Relaxed structures: Hf3Fe8Ga

One point defect at a time was put into Hf3Fe8Ga: Ga-on-Fe antisite (site 4 of 4); Hf vacancy (next to 12 Fe, 3 Ga and 1 Hf); Fe-on-Hf antisite (next to 12 Fe, 3 Ga and 1 Hf). The perfect cell has 36 atoms. Its lattice was held, and the atoms relaxed.

Hf3Fe8Ga (Cm), spin-polarized, relaxed in PBEsol:
{"group": "Cm", "cell": {"a": 8.338, "b": 4.814, "c": 8.325, "beta": 109.5}, "sites": [["Fe", "2a", 0.1846, 0, 0.554], ["Fe", "2a", 0.185, 0.5, 0.0548], ["Fe", "2a", 0.4337, 0.5, 0.3025], ["Fe", "2a", 0.4348, 0, 0.806], ["Fe", "4b", 0.1844, 0.2507, 0.3025], ["Fe", "4b", 0.1857, 0.2491, 0.806], ["Ga", "2a", 0.3702, 0, 0.1106], ["Hf", "2a", 0, 0, 0], ["Hf", "2a", 0.3729, 0.5, 0.6189], ["Hf", "2a", 0.4931, 0, 0.4794]]}

A neutral Ga-on-Fe antisite (site 4 of 4) in Hf3Fe8Ga (Cm), 36-atom cell, spin-polarized, relaxed in PBEsol:
36
Lattice="2.407 -1.3897 -7.8469 0 -8.338 0 -7.2209 4.169 0" pbc="T T T"
Fe -2.411 -4.162 -7.413
Fe -4.824 0.006 -7.438
Fe -0.008 0 -7.413
Ga -2.375 -6.887 -7.017
Ga -4.851 -2.838 -7.017
Ga -0.006 -2.776 -6.984
Fe 1.206 -9.022 -5.478
Fe -0.007 -6.952 -5.484
Fe -3.611 -4.856 -5.484
Fe -1.212 -4.871 -5.478
Fe 1.174 -4.869 -5.468
Fe -2.375 -2.801 -5.458
Fe -1.169 -0.711 -5.458
Fe -4.824 1.418 -5.468
Ga -3.616 -0.692 -5.444
Hf -2.386 -6.915 -4.065
Hf -4.832 -2.814 -4.065
Hf 0.008 -2.784 -4.083
Fe -0.002 -5.556 -3.499
Fe -2.389 -1.4 -3.472
Fe -4.817 2.78 -3.499
Hf -2.406 -4.157 -2.99
Hf -4.825 0.006 -2.974
Hf -0.01 -0.007 -2.99
Fe -1.202 -6.254 -1.528
Fe -3.613 -6.245 -1.523
Fe -4.813 -4.17 -1.528
Fe 0.003 -4.178 -1.523
Fe -6.026 -2.086 -1.523
Fe -3.61 -2.077 -1.519
Fe -1.204 -2.084 -1.518
Fe -2.413 -0.004 -1.519
Fe -6.008 2.087 -1.523
Hf -2.396 -4.163 -0.009
Hf -4.801 -0.008 -0.012
Hf 0.001 -0.013 -0.009

A neutral Ga-on-Fe antisite (site 4 of 4) in Hf3Fe8Ga (Cm), 36-atom cell, spin-polarized, relaxed in r2SCAN (doubtful):
36
Lattice="2.4591 -1.4197 -8.0131 0 -8.5185 0 -7.3772 4.2592 0" pbc="T T T"
Fe -2.464 -4.249 -7.573
Fe -4.908 -0.006 -7.592
Fe -0.012 -0.001 -7.573
Ga -2.411 -7.022 -7.182
Ga -4.961 -2.92 -7.182
Ga 0.003 -2.841 -7.139
Fe 0.001 -7.107 -5.582
Fe -3.681 -4.965 -5.582
Fe -1.233 -4.959 -5.586
Fe 1.202 -4.972 -5.584
Fe -2.451 -2.868 -5.576
Fe -1.201 -0.703 -5.576
Fe 1.219 -0.712 -5.586
Fe -4.929 1.445 -5.584
Ga -3.696 -0.705 -5.539
Hf 0.002 -2.841 -4.171
Hf -2.447 -7.068 -4.143
Hf -4.939 -2.865 -4.143
Fe -4.918 -5.677 -3.569
Fe -0.002 -5.68 -3.569
Fe -2.434 -1.434 -3.544
Hf -2.459 -4.252 -3.063
Hf -0.007 -0.004 -3.063
Hf -4.934 0.009 -3.033
Fe -3.688 -6.387 -1.558
Fe -1.24 -6.394 -1.569
Fe 0.004 -4.261 -1.556
Fe -4.919 -4.247 -1.569
Fe -6.149 -2.131 -1.558
Fe -3.691 -2.13 -1.56
Fe -1.225 -2.132 -1.553
Fe -2.46 0.002 -1.56
Fe -6.145 2.127 -1.556
Hf -2.442 -4.25 -0.009
Hf -4.912 -0.004 0
Hf 0.001 -0.019 -0.009

A neutral Hf vacancy (next to 12 Fe, 3 Ga and 1 Hf) in Hf3Fe8Ga (Cm), 36-atom cell, spin-polarized, relaxed in PBEsol:
35
Lattice="2.407 -1.3897 -7.8469 0 -8.338 0 -7.2209 4.169 0" pbc="T T T"
Hf 0 -5.561 -7.81
Hf -2.405 -1.389 -7.81
Fe -2.404 -4.168 -7.421
Fe -4.814 -0.003 -7.421
Fe -0.003 0.002 -7.412
Ga -4.813 -3.061 -7.064
Ga 0.245 -2.639 -7.064
Ga -2.652 1.531 -7.066
Fe 0.015 -6.963 -5.454
Fe -3.619 -4.871 -5.486
Fe -1.216 -4.872 -5.472
Fe 1.199 -4.843 -5.472
Fe -2.427 -2.786 -5.472
Fe -3.61 -0.679 -5.472
Fe -1.183 -0.701 -5.454
Fe 1.204 -0.695 -5.469
Fe -4.812 1.401 -5.486
Hf -4.833 -2.784 -4.107
Hf -0.006 -2.76 -4.107
Hf -2.382 1.375 -4.108
Fe 0 -5.556 -3.494
Fe -2.409 -1.391 -3.494
Fe -4.813 2.779 -3.498
Hf -2.41 -4.17 -2.996
Hf -4.814 0.003 -2.996
Hf 0.003 -0.002 -2.798
Fe -1.218 -6.241 -1.524
Fe -4.794 -4.164 -1.527
Fe 0 -4.185 -1.504
Fe -6.003 -2.072 -1.526
Fe -3.597 -2.077 -1.504
Fe -1.207 -2.103 -1.526
Fe -2.425 0.006 -1.524
Fe -6.012 2.065 -1.527
Fe -3.622 2.091 -1.506

A neutral Hf vacancy (next to 12 Fe, 3 Ga and 1 Hf) in Hf3Fe8Ga (Cm), 36-atom cell, spin-polarized, relaxed in r2SCAN (doubtful):
35
Lattice="2.4591 -1.4197 -8.0131 0 -8.5185 0 -7.3772 4.2592 0" pbc="T T T"
Hf 0.002 -5.681 -8.004
Hf -2.456 -1.42 -8.004
Fe -2.496 -4.282 -7.59
Fe -4.916 0.043 -7.59
Fe 0.039 -0.022 -7.575
Ga -4.915 -2.937 -7.165
Ga 0.086 -2.793 -7.165
Ga -2.548 1.471 -7.166
Fe 0.014 -7.113 -5.564
Fe -3.692 -4.972 -5.595
Fe -1.243 -4.975 -5.586
Fe 1.228 -4.949 -5.586
Fe -2.477 -2.848 -5.586
Fe -3.69 -0.695 -5.586
Fe -1.21 -0.715 -5.564
Fe 1.224 -0.707 -5.573
Fe -4.918 1.424 -5.595
Hf -4.933 -2.845 -4.171
Hf -0.003 -2.824 -4.171
Hf -2.444 1.411 -4.171
Fe -0.001 -5.676 -3.565
Fe -2.462 -1.42 -3.565
Fe -4.916 2.838 -3.576
Hf -2.457 -4.258 -3.075
Hf -4.918 -0.002 -3.075
Hf -0.002 0.001 -2.897
Fe -1.233 -6.37 -1.563
Fe -4.898 -4.265 -1.57
Fe 0 -4.239 -1.554
Fe -6.143 -2.109 -1.568
Fe -3.706 -2.14 -1.554
Fe -1.245 -2.144 -1.568
Fe -2.477 -0.006 -1.563
Fe -6.132 2.115 -1.57
Fe -3.668 2.118 -1.553

A neutral Fe-on-Hf antisite (next to 12 Fe, 3 Ga and 1 Hf) in Hf3Fe8Ga (Cm), 36-atom cell, spin-polarized, relaxed in PBEsol:
36
Lattice="2.407 -1.3897 -7.8469 0 -8.338 0 -7.2209 4.169 0" pbc="T T T"
Hf 0 -5.56 -7.827
Hf -2.406 -1.389 -7.827
Fe -2.433 -4.186 -7.419
Fe -4.812 0.031 -7.419
Fe 0.026 -0.015 -7.416
Ga -4.813 -2.92 -7.019
Ga 0.122 -2.71 -7.019
Ga -2.53 1.461 -7.022
Fe 0.007 -6.959 -5.463
Fe -3.626 -4.874 -5.511
Fe -1.213 -4.865 -5.47
Fe 1.207 -4.852 -5.471
Fe -2.416 -2.788 -5.471
Fe -3.615 -0.686 -5.47
Fe -1.191 -0.695 -5.463
Fe 1.216 -0.702 -5.504
Fe -4.813 1.409 -5.511
Hf -4.823 -2.783 -4.097
Hf -0.001 -2.77 -4.097
Hf -2.399 1.385 -4.098
Fe 0 -5.559 -3.489
Fe -2.407 -1.389 -3.489
Fe -4.815 2.78 -3.508
Hf -2.41 -4.171 -2.986
Hf -4.814 0.004 -2.986
Hf 0.002 -0.001 -2.901
Fe -1.192 -6.262 -1.506
Fe -4.826 -4.176 -1.511
Fe 0.001 -4.167 -1.507
Fe -6.028 -2.093 -1.507
Fe -3.612 -2.086 -1.507
Fe -1.201 -2.071 -1.507
Fe -2.394 -0.005 -1.506
Fe -6.018 2.098 -1.511
Fe -3.608 2.083 -1.51
Fe -0.001 0 -0.041

A neutral Fe-on-Hf antisite (next to 12 Fe, 3 Ga and 1 Hf) in Hf3Fe8Ga (Cm), 36-atom cell, spin-polarized, relaxed in r2SCAN (doubtful):
36
Lattice="2.4591 -1.4197 -8.0131 0 -8.5185 0 -7.3772 4.2592 0" pbc="T T T"
Hf 0.001 -5.681 -8
Hf -2.457 -1.419 -8
Fe -2.484 -4.275 -7.571
Fe -4.917 0.029 -7.571
Fe 0.025 -0.014 -7.566
Ga -4.916 -2.964 -7.167
Ga 0.109 -2.779 -7.167
Ga -2.568 1.482 -7.169
Fe 0.01 -7.112 -5.571
Fe -3.697 -4.974 -5.621
Fe -1.243 -4.972 -5.58
Fe 1.232 -4.953 -5.58
Fe -2.471 -2.849 -5.58
Fe -3.693 -0.697 -5.58
Fe -1.213 -0.712 -5.571
Fe 1.234 -0.712 -5.613
Fe -4.918 1.429 -5.621
Hf -4.926 -2.842 -4.173
Hf -0.002 -2.832 -4.173
Hf -2.452 1.416 -4.172
Fe 0 -5.68 -3.559
Fe -2.458 -1.419 -3.559
Fe -4.92 2.841 -3.582
Hf -2.462 -4.261 -3.062
Hf -4.918 0.003 -3.062
Hf 0.002 -0.001 -2.98
Fe -1.224 -6.398 -1.543
Fe -4.929 -4.261 -1.549
Fe 0 -4.25 -1.545
Fe -6.154 -2.139 -1.543
Fe -3.696 -2.134 -1.545
Fe -1.224 -2.12 -1.543
Fe -2.448 0 -1.543
Fe -6.152 2.14 -1.549
Fe -3.681 2.125 -1.549
Fe -0.001 0 -0.062
